Computed properties of Cu3AuAg (C2/c)

This crystal was built from Au4Ag (Immm) by replacing 75% of the Au by Cu in an ordered pattern.

How was it computed?
r2SCAN: meta-GGA DFT (our DFT code), gave the structure
PBEsol: plane-wave DFT (our DFT code), relaxed for itself
PET-OMat-S: machine-learned potential, relaxed for itself
BEEF-vdW: plane-wave DFT (VASP), relaxed for itself

Computing times, on virtual CPUs of a shared AMD EPYC server
Method | k-points | One run
r2SCAN (our DFT code) | 7×6×7 | 2.6 min on 1 CPU
PBEsol (our DFT code) | 7×6×7 | 80 s on 1 CPU
BEEF-vdW (VASP) | 7×6×7 | not given
PET-OMat-S | n/a | under 1 s on 1 CPU
One run is the wall time to compute the 10-atom cell from scratch, at fixed geometry with those k-points, plus any analysis of its bands, orbitals and charges, which differs between methods.

BEEF-vdW is a GGA with nonlocal correlation for dispersion forces, fitted with surface chemistry in mind. The density of states is a broadened average over interpolated bands, and can be 20% or more from the value at the Fermi level itself.

Where are the atoms?
Monoclinic, C2/c (No. 15), with a = 4.638 Å, b = 13.657 Å, c = 4.664 Å, β = 109.2°
Ag 4e (0, 0.2421, 3/4)
Cu 4e (0, 0.0474, 3/4), 4e (0, 0.1462, 1/4), 4e (0, 0.3532, 1/4)
Au 4e (0, 0.5548, 1/4)

What does the calculation predict?
Property | r2SCAN | PBEsol | PET-OMat-S | BEEF-vdW
Formation energy (eV/atom) | 0.044 | 0.034 | 0.028 | 0.039
Volume per atom (Å³) | 13.95 | 13.66 | 14.33 | 14.96
Bulk modulus (GPa) | n/a | 156 | 126 | n/a
Density of states within 0.4 eV of E_F (states/eV per atom) | 0.27 | 0.28 | n/a | 0.29
Shear modulus (GPa) | n/a | 38 | 27 | n/a
Debye temperature from elasticity (K) | n/a | 250 | 214 | n/a

It has no band gap in r2SCAN.

What is known of its stability?
At 0 K, r2SCAN finds no imaginary vibration at the zone centre. In r2SCAN it is unstable against its elements.